Relaxed structures: HfSnS4

Biaxial strain was applied to HfSnS4 in the (0001) plane. Positive strain is tensile. The atoms and the rest of the lattice relaxed, so that the only stress is the imposed one.

HfSnS4 (P3m1), -2% biaxial strain in the (0001) plane, relaxed in PBE+D3(BJ) (GPAW):
{"group": "P3m1", "cell": {"a": 3.562, "c": 11.796}, "sites": [["Hf", "1c", "2/3", "1/3", 0.6267], ["S", "1a", 0, 0, 0.7519], ["S", "1b", "1/3", "2/3", 0.5013], ["S", "1b", "1/3", "2/3", 0.9952], ["S", "1c", "2/3", "1/3", 0.2515], ["Sn", "1a", 0, 0, 0.1235]]}

HfSnS4 (P3m1), -1% biaxial strain in the (0001) plane, relaxed in PBE+D3(BJ) (GPAW):
{"group": "P3m1", "cell": {"a": 3.599, "c": 11.738}, "sites": [["Hf", "1c", "2/3", "1/3", 0.6266], ["S", "1a", 0, 0, 0.751], ["S", "1b", "1/3", "2/3", 0.502], ["S", "1b", "1/3", "2/3", 0.9957], ["S", "1c", "2/3", "1/3", 0.2511], ["Sn", "1a", 0, 0, 0.1235]]}

HfSnS4 (P3m1), +1% biaxial strain in the (0001) plane, relaxed in PBE+D3(BJ) (GPAW):
{"group": "P3m1", "cell": {"a": 3.671, "c": 11.601}, "sites": [["Hf", "1c", "2/3", "1/3", 0.6262], ["S", "1a", 0, 0, 0.7492], ["S", "1b", "1/3", "2/3", 0.5031], ["S", "1b", "1/3", "2/3", 0.9968], ["S", "1c", "2/3", "1/3", 0.2508], ["Sn", "1a", 0, 0, 0.1239]]}

HfSnS4 (P3m1), +2% biaxial strain in the (0001) plane, relaxed in PBE+D3(BJ) (GPAW):
{"group": "P3m1", "cell": {"a": 3.708, "c": 11.531}, "sites": [["Hf", "1c", "2/3", "1/3", 0.6261], ["S", "1a", 0, 0, 0.7484], ["S", "1b", "1/3", "2/3", 0.5038], ["S", "1b", "1/3", "2/3", 0.9972], ["S", "1c", "2/3", "1/3", 0.2505], ["Sn", "1a", 0, 0, 0.124]]}

HfSnS4 (P3m1), +2% biaxial strain in the (0001) plane, other dimensions held, relaxed in PBE+D3(BJ) (GPAW):
{"group": "P3m1", "cell": {"a": 3.708, "c": 11.673}, "sites": [["Hf", "1c", "2/3", "1/3", 0.6262], ["S", "1a", 0, 0, 0.7472], ["S", "1b", "1/3", "2/3", 0.5052], ["S", "1b", "1/3", "2/3", 0.9984], ["S", "1c", "2/3", "1/3", 0.2491], ["Sn", "1a", 0, 0, 0.1238]]}
